Crystal record: CaLaAg4 (Imm2)

This crystal was derived from CaLaAu4 (Imm2) by replacing Au by Ag.

The geometry is from r2SCAN (500 eV cutoff) under symmetry constraints. Values from the hybrid HSE06, PBEsol and the machine-learned potential PET-OMat-S follow a separate relaxation.

Computing times, on virtual CPUs of a shared AMD EPYC server
Method | k-points | One run
r2SCAN | 10×10×10 | 3.7 min on 1 CPU
PBEsol | 10×10×10 | 1.8 min on 1 CPU
HISS | 8×8×8 | 1.7 min on 12 CPUs
HSE06 | 8×8×8 | 68 s on 12 CPUs
PET-OMat-S | n/a | under 1 s on 1 CPU
One run is the wall time to compute the 6-atom cell from scratch, at fixed geometry with those k-points, plus any analysis of its bands, orbitals and charges, which differs between methods.

HSE06 tends to make a metal's bands too wide and its moments too large, so a GGA is often nearer to measurement. The density of states is a broadened average over interpolated bands, and can be 20% or more from the value at the Fermi level itself.

data_CaLaAg4
_symmetry_space_group_name_H-M 'Imm2'
_symmetry_Int_Tables_number 44
_cell_length_a 4.759
_cell_length_b 7.39
_cell_length_c 8.114
_cell_angle_alpha 90
_cell_angle_beta 90
_cell_angle_gamma 90
loop_
_atom_site_label
_atom_site_fract_x
_atom_site_fract_y
_atom_site_fract_z
Ca1 0 0 0.0027
La1 0.5 0 0.4143
Ag1 0 0.1979 0.6242
Ag2 0 0.3002 0.2962

Property | Method and value
Formation energy (eV/atom) | r2SCAN gives −0.293, HSE06 gives −0.278, PBEsol gives −0.280, PET-OMat-S gives −0.310
Volume per atom (Å³) | r2SCAN gives 23.78, HSE06 gives 24.47, PBEsol gives 22.88, PET-OMat-S gives 24.36
Bulk modulus (GPa) | PBEsol gives 65, PET-OMat-S gives 52
Density of states at E_F (states/eV per atom) | r2SCAN gives 0.58, HSE06 gives 0.52, PBEsol gives 0.59
Shear modulus (GPa) | PBEsol gives 18, PET-OMat-S gives 14
Debye temperature from elasticity (K) | PBEsol gives 186, PET-OMat-S gives 165
Highest phonon at Γ (cm⁻¹) | r2SCAN gives 169, PBEsol gives 175, PET-OMat-S gives 155

It has no band gap in r2SCAN. It has none in HISS or HSE06 either.

At 0 K, r2SCAN finds no imaginary vibration at the zone centre.